Relaxed structures: InGa4AlP6

In InGa4AlP6, every P atom was replaced by N, As or Sb. Each began in the structure of InGa4AlP6, and the atoms and the lattice relaxed within its symmetry.

InGa4AlP6 (R3), relaxed in r2SCAN+D4:
{"group": "R3", "cell": {"a": 6.728, "c": 19.214}, "sites": [["Al", "3a", 0, 0, 0.4982], ["Ga", "3a", 0, 0, 0.8355], ["Ga", "9b", 0.0046, 0.3375, 0.3334], ["In", "3a", 0, 0, 0.1662], ["P", "3a", 0, 0, 0.2969], ["P", "3a", 0, 0, 0.6222], ["P", "3a", 0, 0, 0.9598], ["P", "9b", 0.0203, 0.3366, 0.4563]]}

InGa4AlN6 (R3), relaxed in r2SCAN+D4:
{"group": "R3", "cell": {"a": 5.58, "c": 15.638}, "sites": [["Al", "3a", 0, 0, 0.5026], ["Ga", "3a", 0, 0, 0.1643], ["Ga", "9b", 0.0043, 0.3425, 0.0002], ["In", "3a", 0, 0, 0.8374], ["N", "3a", 0, 0, 0.037], ["N", "3a", 0, 0, 0.3801], ["N", "3a", 0, 0, 0.7021], ["N", "9b", 0.0331, 0.3367, 0.2093]]}

InGa4AlAs6 (R3), relaxed in r2SCAN+D4:
{"group": "R3", "cell": {"a": 6.981, "c": 19.941}, "sites": [["Al", "3a", 0, 0, 0.4981], ["As", "3a", 0, 0, 0.2966], ["As", "3a", 0, 0, 0.6221], ["As", "3a", 0, 0, 0.9599], ["As", "9b", 0.0194, 0.3363, 0.4564], ["Ga", "3a", 0, 0, 0.8355], ["Ga", "9b", 0.0047, 0.3375, 0.3335], ["In", "3a", 0, 0, 0.1661]]}

InGa4AlSb6 (R3), relaxed in r2SCAN+D4:
{"group": "R3", "cell": {"a": 7.545, "c": 21.576}, "sites": [["Al", "3a", 0, 0, 0.5018], ["Ga", "3a", 0, 0, 0.1645], ["Ga", "9b", 0.004, 0.3373, 0.9999], ["In", "3a", 0, 0, 0.8334], ["Sb", "3a", 0, 0, 0.0403], ["Sb", "3a", 0, 0, 0.3775], ["Sb", "3a", 0, 0, 0.7038], ["Sb", "9b", 0.0043, 0.3503, 0.8769]]}

InGa4AlAs6 (R3), held on the lattice of InGa4AlP6, relaxed in PBEsol:
{"group": "R3", "cell": {"a": 6.734, "c": 19.222}, "sites": [["Al", "3a", 0, 0, 0.4966], ["As", "3a", 0, 0, 0.2971], ["As", "3a", 0, 0, 0.6204], ["As", "3a", 0, 0, 0.9616], ["As", "9b", 0.022, 0.3395, 0.4561], ["Ga", "3a", 0, 0, 0.8382], ["Ga", "9b", 0.0066, 0.3399, 0.3332], ["In", "3a", 0, 0, 0.1661]]}

InGa4AlAs6 (R3), held on the lattice of InGa4AlP6, relaxed in r2SCAN+D4:
{"group": "R3", "cell": {"a": 6.728, "c": 19.214}, "sites": [["Al", "3a", 0, 0, 0.4974], ["As", "3a", 0, 0, 0.2968], ["As", "3a", 0, 0, 0.6209], ["As", "3a", 0, 0, 0.9612], ["As", "9b", 0.0219, 0.3383, 0.4561], ["Ga", "3a", 0, 0, 0.8376], ["Ga", "9b", 0.006, 0.3391, 0.3333], ["In", "3a", 0, 0, 0.1659]]}
